Monoclinic NbMoRu3Co3 from first principles

This crystal was built from TaMoRu3Co3 (Pm; itself made from TaMoCo6 by substitution) by replacing Ta by Nb.

How was it computed?
The geometry is from PBE (420 eV cutoff) under symmetry constraints. Values from the machine-learned potential SevenNet-l3i5 and r2SCAN follow a separate relaxation.

Computing times, on virtual CPUs of a shared Intel Xeon (Granite Rapids) server
Method | k-points | One run
PBE | 8×9×8 | 96 s on 6 CPUs
r2SCAN | 8×9×8 | 3.5 min on 2 CPUs
SevenNet-l3i5 | n/a | under 1 s on 1 CPU
One run is the wall time to compute the 8-atom cell from scratch, at fixed geometry with those k-points, plus any analysis of its bands, orbitals and charges, which differs between methods.

The density of states is a broadened average over interpolated bands, and can be 20% or more from the value at the Fermi level itself. The properties listed below are for a state with no moment on Co.

Where are the atoms?
The crystal is monoclinic (Pm). Its primitive cell in extended XYZ format, in Å:
8
Lattice="5.3607 0 0.0009 0 4.2668 0 -2.6796 0 4.6119" pbc="T T T"
Co 2.709 0 3.117
Co 1.277 0 0.744
Co 0.025 2.133 1.507
Mo 0 0 3.036
Ru 4.085 0 0.776
Ru -1.371 2.133 3.868
Ru 1.359 2.133 3.851
Nb 2.64 2.133 1.551

What is known of its stability?
At 0 K, SevenNet-l3i5 finds no imaginary vibration in a supercell of 64 atoms.

What does the calculation predict?
Formation energy (eV/atom): PBE gives −0.099, SevenNet-l3i5 gives −0.093, r2SCAN gives −0.010
Volume per atom (Å³): PBE gives 13.19, SevenNet-l3i5 gives 13.34, r2SCAN gives 12.91
Bulk modulus (GPa): SevenNet-l3i5 gives 243
Density of states at E_F (states/eV per atom): PBE gives 0.91, r2SCAN gives 0.76

It has no band gap in PBE, and the states at the Fermi level are mainly Co d and Ru d.